Relaxed structures: InN

In InN, one N atom in 18 was replaced by C, S or Se. All runs used one cell of 36 atoms, in which the atoms and the lattice relaxed.

Se substituting for N in InN (P63mc), 1 in 18, relaxed in PBE (VASP):
{"group": "R3m", "cell": {"a": 10.876, "c": 17.65}, "sites": [["In", "3a", 0, 0, 0.2781], ["In", "3a", 0, 0, 0.6126], ["In", "3a", 0, 0, 0.918], ["In", "9b", 0.0765, 0.5382, 0.787], ["In", "9b", 0.1068, 0.5534, 0.4414], ["In", "9b", 0.1107, 0.2214, 0.4457], ["In", "18c", 0.0024, 0.3355, 0.6126], ["N", "3a", 0, 0, 0.4043], ["N", "3a", 0, 0, 0.7394], ["N", "9b", 0.1056, 0.5528, 0.5662], ["N", "9b", 0.1082, 0.5541, 0.9084], ["N", "9b", 0.1108, 0.5554, 0.2386], ["N", "18c", 0.0014, 0.3376, 0.0705], ["Se", "3a", 0, 0, 0.067]]}
